Relaxed structures: CdIn2O4

A uniaxial stress strained CdIn2O4 along [001]. Positive strain is tensile. The atoms and the rest of the lattice relaxed, so that the only stress is the imposed one.

CdIn2O4 (Fd-3m), relaxed in r2SCAN+D4 (our DFT code):
{"group": "Fd-3m", "origin": 2, "cell": {"a": 9.178}, "sites": [["Cd", "8b", 0.125, 0.125, 0.625], ["In", "16c", 0, 0, 0], ["O", "32e", 0.013, 0.013, 0.237]]}

CdIn2O4 (Fd-3m), relaxed in PBE0 (our DFT code):
{"group": "Fd-3m", "origin": 2, "cell": {"a": 9.188}, "sites": [["Cd", "8b", 0.125, 0.125, 0.625], ["In", "16c", 0, 0, 0], ["O", "32e", 0.0133, 0.0133, 0.2367]]}

CdIn2O4 (Fd-3m), relaxed in vdW-DF-cx (SIESTA):
{"group": "Fd-3m", "origin": 2, "cell": {"a": 9.271}, "sites": [["Cd", "8a", 0.125, 0.125, 0.125], ["In", "16d", 0, 0, 0.5], ["O", "32e", 0.0125, 0.0125, 0.7375]]}

CdIn2O4 (Fd-3m), -1% uniaxial strain along [001], relaxed in HSE06 (our DFT code):
{"group": "I4_1/amd", "origin": 2, "cell": {"a": 6.524, "c": 9.098}, "sites": [["Cd", "4a", 0, 0.25, 0.875], ["In", "8d", 0, 0, 0.5], ["O", "16h", 0, 0.0278, 0.2619]]}

CdIn2O4 (Fd-3m), -1% uniaxial strain along [001], relaxed in PBEsol (our DFT code):
{"group": "I4_1/amd", "origin": 2, "cell": {"a": 6.525, "c": 9.099}, "sites": [["Cd", "4a", 0, 0.25, 0.875], ["In", "8d", 0, 0, 0.5], ["O", "16h", 0, 0.0269, 0.2612]]}

CdIn2O4 (Fd-3m), -1% uniaxial strain along [001], relaxed in r2SCAN (our DFT code):
{"group": "I4_1/amd", "origin": 2, "cell": {"a": 6.532, "c": 9.109}, "sites": [["Cd", "4a", 0, 0.25, 0.875], ["In", "8d", 0, 0, 0.5], ["O", "16h", 0, 0.0277, 0.2616]]}

CdIn2O4 (Fd-3m), -1% uniaxial strain along [001], relaxed in r2SCAN+D4 (our DFT code):
{"group": "I4_1/amd", "origin": 2, "cell": {"a": 6.516, "c": 9.087}, "sites": [["Cd", "4a", 0, 0.25, 0.875], ["In", "8d", 0, 0, 0.5], ["O", "16h", 0, 0.0275, 0.2615]]}

CdIn2O4 (Fd-3m), -1% uniaxial strain along [001], relaxed in PBE0 (our DFT code):
{"group": "I4_1/amd", "origin": 2, "cell": {"a": 6.522, "c": 9.096}, "sites": [["Cd", "4a", 0, 0.25, 0.875], ["In", "8d", 0, 0, 0.5], ["O", "16h", 0, 0.0278, 0.2618]]}

CdIn2O4 (Fd-3m), -0.5% uniaxial strain along [001], relaxed in HSE06 (our DFT code):
{"group": "I4_1/amd", "origin": 2, "cell": {"a": 6.511, "c": 9.144}, "sites": [["Cd", "4b", 0, 0.25, 0.375], ["In", "8c", 0, 0, 0], ["O", "16h", 0, 0.0272, 0.7626]]}

CdIn2O4 (Fd-3m), -0.5% uniaxial strain along [001], relaxed in PBEsol (our DFT code):
{"group": "I4_1/amd", "origin": 2, "cell": {"a": 6.512, "c": 9.145}, "sites": [["Cd", "4a", 0, 0.25, 0.875], ["In", "8d", 0, 0, 0.5], ["O", "16h", 0, 0.0262, 0.262]]}

CdIn2O4 (Fd-3m), -0.5% uniaxial strain along [001], relaxed in r2SCAN (our DFT code):
{"group": "I4_1/amd", "origin": 2, "cell": {"a": 6.519, "c": 9.155}, "sites": [["Cd", "4a", 0, 0.25, 0.875], ["In", "8d", 0, 0, 0.5], ["O", "16h", 0, 0.027, 0.2624]]}

CdIn2O4 (Fd-3m), -0.5% uniaxial strain along [001], relaxed in r2SCAN+D4 (our DFT code):
{"group": "I4_1/amd", "origin": 2, "cell": {"a": 6.503, "c": 9.132}, "sites": [["Cd", "4b", 0, 0.25, 0.375], ["In", "8c", 0, 0, 0], ["O", "16h", 0, 0.0268, 0.7623]]}

CdIn2O4 (Fd-3m), -0.5% uniaxial strain along [001], relaxed in PBE0 (our DFT code):
{"group": "I4_1/amd", "origin": 2, "cell": {"a": 6.509, "c": 9.142}, "sites": [["Cd", "4a", 0, 0.25, 0.875], ["In", "8d", 0, 0, 0.5], ["O", "16h", 0, 0.0272, 0.2626]]}

CdIn2O4 (Fd-3m), +0.5% uniaxial strain along [001], relaxed in HSE06 (our DFT code):
{"group": "I4_1/amd", "origin": 2, "cell": {"a": 6.486, "c": 9.236}, "sites": [["Cd", "4b", 0, 0.25, 0.375], ["In", "8c", 0, 0, 0], ["O", "16h", 0, 0.0259, 0.764]]}

CdIn2O4 (Fd-3m), +0.5% uniaxial strain along [001], relaxed in PBEsol (our DFT code):
{"group": "I4_1/amd", "origin": 2, "cell": {"a": 6.486, "c": 9.237}, "sites": [["Cd", "4b", 0, 0.25, 0.375], ["In", "8c", 0, 0, 0], ["O", "16h", 0, 0.0248, 0.7635]]}

CdIn2O4 (Fd-3m), +0.5% uniaxial strain along [001], relaxed in r2SCAN (our DFT code):
{"group": "I4_1/amd", "origin": 2, "cell": {"a": 6.493, "c": 9.247}, "sites": [["Cd", "4b", 0, 0.25, 0.375], ["In", "8c", 0, 0, 0], ["O", "16h", 0, 0.0256, 0.7639]]}

CdIn2O4 (Fd-3m), +0.5% uniaxial strain along [001], relaxed in r2SCAN+D4 (our DFT code):
{"group": "I4_1/amd", "origin": 2, "cell": {"a": 6.477, "c": 9.224}, "sites": [["Cd", "4b", 0, 0.25, 0.375], ["In", "8c", 0, 0, 0], ["O", "16h", 0, 0.0253, 0.7638]]}

CdIn2O4 (Fd-3m), +0.5% uniaxial strain along [001], relaxed in PBE0 (our DFT code):
{"group": "I4_1/amd", "origin": 2, "cell": {"a": 6.484, "c": 9.234}, "sites": [["Cd", "4b", 0, 0.25, 0.375], ["In", "8c", 0, 0, 0], ["O", "16h", 0, 0.0259, 0.7639]]}

CdIn2O4 (Fd-3m), +1% uniaxial strain along [001], relaxed in HSE06 (our DFT code):
{"group": "I4_1/amd", "origin": 2, "cell": {"a": 6.473, "c": 9.282}, "sites": [["Cd", "4b", 0, 0.25, 0.375], ["In", "8c", 0, 0, 0], ["O", "16h", 0, 0.0253, 0.7646]]}

CdIn2O4 (Fd-3m), +1% uniaxial strain along [001], relaxed in PBEsol (our DFT code):
{"group": "I4_1/amd", "origin": 2, "cell": {"a": 6.473, "c": 9.283}, "sites": [["Cd", "4b", 0, 0.25, 0.375], ["In", "8c", 0, 0, 0], ["O", "16h", 0, 0.0241, 0.7642]]}

CdIn2O4 (Fd-3m), +1% uniaxial strain along [001], relaxed in r2SCAN (our DFT code):
{"group": "I4_1/amd", "origin": 2, "cell": {"a": 6.48, "c": 9.293}, "sites": [["Cd", "4b", 0, 0.25, 0.375], ["In", "8c", 0, 0, 0], ["O", "16h", 0, 0.0249, 0.7646]]}

CdIn2O4 (Fd-3m), +1% uniaxial strain along [001], relaxed in r2SCAN+D4 (our DFT code):
{"group": "I4_1/amd", "origin": 2, "cell": {"a": 6.464, "c": 9.27}, "sites": [["Cd", "4b", 0, 0.25, 0.375], ["In", "8c", 0, 0, 0], ["O", "16h", 0, 0.0246, 0.7645]]}

CdIn2O4 (Fd-3m), +1% uniaxial strain along [001], relaxed in PBE0 (our DFT code):
{"group": "I4_1/amd", "origin": 2, "cell": {"a": 6.471, "c": 9.279}, "sites": [["Cd", "4b", 0, 0.25, 0.375], ["In", "8c", 0, 0, 0], ["O", "16h", 0, 0.0253, 0.7646]]}

CdIn2O4 (Fd-3m), +1% uniaxial strain along [001], relaxed in vdW-DF-cx (SIESTA):
{"group": "I4_1/amd", "origin": 2, "cell": {"a": 6.528, "c": 9.364}, "sites": [["Cd", "4b", 0, 0.25, 0.375], ["In", "8c", 0, 0, 0], ["O", "16h", 0, 0.0234, 0.7642]]}

CdIn2O4 (Fd-3m), +1% uniaxial strain along [001], other dimensions held, relaxed in HSE06 (our DFT code):
{"group": "I4_1/amd", "origin": 2, "cell": {"a": 6.498, "c": 9.282}, "sites": [["Cd", "4b", 0, 0.25, 0.375], ["In", "8c", 0, 0, 0], ["O", "16h", 0, 0.0259, 0.7643]]}

CdIn2O4 (Fd-3m), +1% uniaxial strain along [001], other dimensions held, relaxed in PBEsol (our DFT code):
{"group": "I4_1/amd", "origin": 2, "cell": {"a": 6.499, "c": 9.283}, "sites": [["Cd", "4b", 0, 0.25, 0.375], ["In", "8c", 0, 0, 0], ["O", "16h", 0, 0.0248, 0.7639]]}

CdIn2O4 (Fd-3m), +1% uniaxial strain along [001], other dimensions held, relaxed in r2SCAN (our DFT code):
{"group": "I4_1/amd", "origin": 2, "cell": {"a": 6.506, "c": 9.293}, "sites": [["Cd", "4b", 0, 0.25, 0.375], ["In", "8c", 0, 0, 0], ["O", "16h", 0, 0.0255, 0.7642]]}

CdIn2O4 (Fd-3m), +1% uniaxial strain along [001], other dimensions held, relaxed in r2SCAN+D4 (our DFT code):
{"group": "I4_1/amd", "origin": 2, "cell": {"a": 6.49, "c": 9.27}, "sites": [["Cd", "4b", 0, 0.25, 0.375], ["In", "8c", 0, 0, 0], ["O", "16h", 0, 0.0253, 0.7642]]}

CdIn2O4 (Fd-3m), +1% uniaxial strain along [001], other dimensions held, relaxed in PBE0 (our DFT code):
{"group": "I4_1/amd", "origin": 2, "cell": {"a": 6.497, "c": 9.279}, "sites": [["Cd", "4b", 0, 0.25, 0.375], ["In", "8c", 0, 0, 0], ["O", "16h", 0, 0.0259, 0.7643]]}
